La3MnFeSb3O14 (R-3m)

This crystal was built from La3Mn2Sb3O14 (R-3m) by replacing 50% of the Mn by Fe in an ordered pattern.

Method
Structure relaxed by r2SCAN in the program VASP. Relaxed separately: PBEsol (VASP).

Computing times, on virtual CPUs of a shared Intel Xeon server
Method | k-points | One run
r2SCAN (VASP) | 5×5×5 | not given
r2SCAN (GPAW) | 5×5×5 | 29 min on 8 CPUs
PBEsol (VASP) | 5×5×5 | not given
HSE06 (VASP) | 3×3×3 | not given
PBEsol+DMFT (w2dynamics) | 6×6×6 | not given
One run is the wall time to compute the 22-atom cell from scratch, at fixed geometry with those k-points, plus any analysis of its bands, orbitals and charges, which differs between methods. DMFT's k-points and times are for primitive cells, which can have fewer atoms, and one run covers its bands and all the iterations of its loop.

r2SCAN often misses the gap of magnetic compounds like this one. The formation energy's elemental references include antiferromagnetic fcc Mn. Bulk La3MnFeSb3O14 was computed with parallel spins. At its relaxed geometry under PBEsol, one antiparallel start ends within 15 meV per magnetic atom, so the true order is left open.

Structure
The crystal is trigonal (R-3m). Its primitive cell in POSCAR format:
La3MnFeSb3O14
1.0
3.779 2.1818 5.9061
-3.779 2.1818 5.9061
0 -4.3636 5.9061
O Fe Mn Sb La
14 1 1 3 3
Direct
0.1105 0.1105 0.1105
0.8895 0.8895 0.8895
0.8167 0.424 0.8167
0.1833 0.576 0.1833
0.8167 0.8167 0.424
0.1833 0.1833 0.576
0.424 0.8167 0.8167
0.576 0.1833 0.1833
0.5889 0.1487 0.5889
0.4111 0.8513 0.4111
0.5889 0.5889 0.1487
0.4111 0.4111 0.8513
0.1487 0.5889 0.5889
0.8513 0.4111 0.4111
0 0 0
0.5 0.5 0.5
0.5 0.5 0
0 0.5 0.5
0.5 0 0.5
0 0 0.5
0.5 0 0
0 0.5 0

Stability
At 0 K, the machine-learned potential SevenNet-0 finds it unstable, with imaginary vibration at the zone centre (down to 86i cm⁻¹). Its r2SCAN energy of mixing from La3Mn2Sb3O14 and La3Fe2Sb3O14 in the R-3m structure is +15 meV/atom.

Properties
Formation energy (eV/atom): r2SCAN gives −2.477, PBEsol gives −2.230
Spin moment per atom (μB): r2SCAN gives 0.41, PBEsol gives 0.41
Volume per atom (Å³): r2SCAN gives 13.28, PBEsol gives 13.18

It has no band gap in r2SCAN, and the states at the Fermi level are mainly Fe d. Dynamical mean-field theory (PBEsol+DMFT in w2dynamics; U = 7.2 eV and J = 0.82 eV on Fe d; U = 6.8 eV and J = 0.76 eV on Mn d; a static U of 8 eV on O p and 2 eV on Sb p; no 4f states) describes the paramagnet at 600 K. Such results depend on U and J, and a gap is typically 0.6 eV off. The paramagnet is an insulator, whose states are 90% Fe and Mn d just below the gap and 1% just above. It has a gap of about 1.1 eV and unscreened d moments of up to 4.8 μB.